Orthorhombic Mg2Pb4S5Se from first principles

The starting structure is that of PbS (Fm-3m), with 1/6 of the S replaced by Se and 1/3 of the Pb replaced by Mg in one ordered arrangement.

We optimised the atoms and lattice with plane-wave HSE06 in our DFT code, keeping the symmetry. For comparison we relaxed it with r2SCAN (our DFT code) and r2SCAN+SOC (our DFT code).

Computing times, on virtual CPUs of a shared Intel Xeon server
Method | k-points | One run
HSE06 (our DFT code) | 7×5×2 | 2.2 min on 4 CPUs
r2SCAN (our DFT code) | 7×5×2 | 2.6 min on 1 CPU
r2SCAN+SOC (our DFT code) | 7×5×2 | 3.8 min on 2 CPUs
Hartree-Fock (our DFT code) | 5×4×2 | 2.7 min on 6 CPUs
One run is the wall time to compute the 12-atom cell from scratch, at fixed geometry with those k-points, plus any analysis of its bands, orbitals and charges, which differs between methods. Semilocal runs correct the energies, forces and stresses of Hartree-Fock (our DFT code) for a coarse k-mesh, and a single run's time leaves them out.

The formation energy's elemental references include the S8 molecule. A review of the runs doubts the band gap from Hartree-Fock (our DFT code), as the step to a band edge, which was taken from another method's bands, may not hold here.

data_Mg2Pb4S5Se
_symmetry_space_group_name_H-M 'Pmm2'
_symmetry_Int_Tables_number 25
_cell_length_a 3.995
_cell_length_b 5.869
_cell_length_c 12.391
_cell_angle_alpha 90
_cell_angle_beta 90
_cell_angle_gamma 90
loop_
_atom_site_label
_atom_site_fract_x
_atom_site_fract_y
_atom_site_fract_z
Mg1 0 0 0.9911
Mg2 0.5 0.5 0.5013
S1 0 0.5 0.9985
S2 0 0.5 0.3592
S3 0.5 0 0.503
S4 0 0.5 0.6412
S5 0.5 0 0.8567
Se1 0.5 0 0.1436
Pb1 0.5 0.5 0.1678
Pb2 0 0 0.3382
Pb3 0 0 0.6652
Pb4 0.5 0.5 0.8343

Property | HSE06 | r2SCAN | r2SCAN+SOC
Band gap (eV) | 1.08 | 0.88 | 0.43
Formation energy (eV/atom) | −0.836 | −0.944 | −0.862
Volume per atom (Å³) | 24.21 | 24.29 | 24.22
Harmonic-mean electron mass (m_e) | n/a | 0.266 | n/a

In HSE06 the gap is indirect. Hartree-Fock typically makes a semiconductor's gap 5.9 eV too wide. Hartree-Fock in our DFT code disagrees on the band gap, giving 6.44 eV. Local-orbital vdW-DF in the program SIESTA disagrees on the volume per atom, giving 26.34 Å³.

At 0 K, PBEsol in our DFT code finds it unstable, with imaginary vibration at the zone centre (down to 95i cm⁻¹).